SrCaZr2N4 (P4mm)

This crystal was derived from SrCaTi2N4 (P4mm) by replacing Ti by Zr.

The geometry is from HSE06 (420 eV cutoff) under symmetry constraints. Values from r2SCAN, the machine-learned potential PET-OMAD-S and r2SCAN+D3(BJ)-ATM follow a separate relaxation.

Computing times, on virtual CPUs of a shared AMD EPYC server
Method | k-points | One run
HSE06 | 7×7×4 | 66 s on 2 CPUs
r2SCAN | 7×7×4 | 36 s on 1 CPU
r2SCAN+D3(BJ)-ATM | 7×7×4 | 19 s on 1 CPU
r2SCAN0 | 4×4×2 | 64 s on 1 CPU
PET-OMAD-S | n/a | under 1 s on 1 CPU
One run is the wall time to compute the 8-atom cell from scratch, at fixed geometry with those k-points, plus any analysis of its bands, orbitals and charges, which differs between methods. Semilocal runs correct the energies, forces and stresses of r2SCAN0 for a coarse k-mesh, and a single run's time leaves them out.

The crystal is tetragonal (P4mm). Its primitive cell in fractional coordinates:
a, b, c = 3.997, 3.997, 8.224 Å; α, β, γ = 90°, 90°, 90°
N 0 0 0.3197
N 0.5 0.5 0.0037
N 0.5 0 0.6627
N 0 0.5 0.6627
Ca 0.5 0.5 0.2888
Zr 0 0 0.563
Zr 0.5 0.5 0.7587
Sr 0 0 0.0199

Sr has 5 N at 2.47 to 2.83 Å; Ca has 5 N at 2.34 to 2.84 Å; Zr has 5 N at 2.00 to 2.16 Å.

Property | HSE06 | r2SCAN | PET-OMAD-S | r2SCAN+D3(BJ)-ATM
Band gap (eV) | 2.44 | 1.80 | n/a | 1.80
Formation energy (eV/atom) | −1.403 | −1.558 | −1.474 | −1.601
Volume per atom (Å³) | 16.42 | 16.54 | 16.20 | 16.41
Harmonic-mean hole mass (m_e) | n/a | 0.62 | n/a | 0.61
Mean electronic permittivity | n/a | n/a | n/a | 6.28
Highest TO phonon at Γ (cm⁻¹) | 761 | 748 | 725 | 754

In HSE06 the gap is direct. r2SCAN0 typically makes a semiconductor's gap 0.7 eV too wide. The hybrid r2SCAN0 in a DFT program disagrees on the band gap, giving 3.47 eV.

At 0 K, HSE06 finds it unstable, with imaginary vibration at the zone centre (down to 75i cm⁻¹).